Relaxed structures: MoRu

Films of MoRu with (11-20) faces were cut to different thicknesses. Each has the bulk's composition, and bare surfaces. The in-plane lattice was held at the bulk's, and all atoms relaxed.

The (11-20) surface of MoRu (P-6m2), 5.5 Å film, relaxed in PBEsol (VASP):
8
Lattice="4.4027 0 0 0 4.7451 0 0 0 17.1093" pbc="T T F"
Mo 2.201 0.868 6.668
Ru 0 2.3 6.696
Mo 2.201 3.163 7.836
Ru 0 4.741 7.807
Mo 2.201 0.791 9.273
Ru 0 2.368 9.303
Mo 2.201 3.241 10.442
Ru 0 4.672 10.413

The (11-20) surface of MoRu (P-6m2), 6.8 Å film, relaxed in PBEsol (VASP):
10
Lattice="4.4027 0 0 0 4.7451 0 0 0 18.4791" pbc="T T F"
Mo 2.201 0.872 6.593
Ru 0 2.29 6.623
Mo 2.201 3.113 7.818
Ru 0 0.024 7.858
Mo 2.201 0.803 9.24
Ru 0 2.418 9.24
Ru 0 0.024 10.621
Mo 2.201 3.113 10.662
Mo 2.201 0.872 11.886
Ru 0 2.29 11.856

The (11-20) surface of MoRu (P-6m2), 8.2 Å film, relaxed in PBEsol (VASP):
12
Lattice="4.4027 0 0 0 4.7451 0 0 0 19.8489" pbc="T T F"
Mo 2.201 0.851 6.633
Ru 0 2.306 6.63
Mo 2.201 3.104 7.798
Ru 0 0.036 7.852
Mo 2.201 0.817 9.227
Ru 0 2.377 9.231
Ru 0 0.005 10.618
Mo 2.201 3.19 10.622
Ru 0 2.409 11.997
Mo 2.201 0.731 12.051
Mo 2.201 3.223 13.216
Ru 0 4.678 13.219

The (11-20) surface of MoRu (P-6m2), 9.6 Å film, relaxed in PBEsol (VASP):
14
Lattice="4.4027 0 0 0 4.7451 0 0 0 21.2186" pbc="T T F"
Mo 2.201 0.867 6.63
Ru 0 2.291 6.636
Mo 2.201 3.109 7.819
Ru 0 0.037 7.851
Mo 2.201 0.791 9.211
Ru 0 2.392 9.242
Mo 2.201 3.183 10.609
Ru 0 4.733 10.609
Mo 2.201 0.791 12.008
Ru 0 2.392 11.976
Ru 0 0.037 13.368
Mo 2.201 3.109 13.4
Mo 2.201 0.867 14.588
Ru 0 2.291 14.582
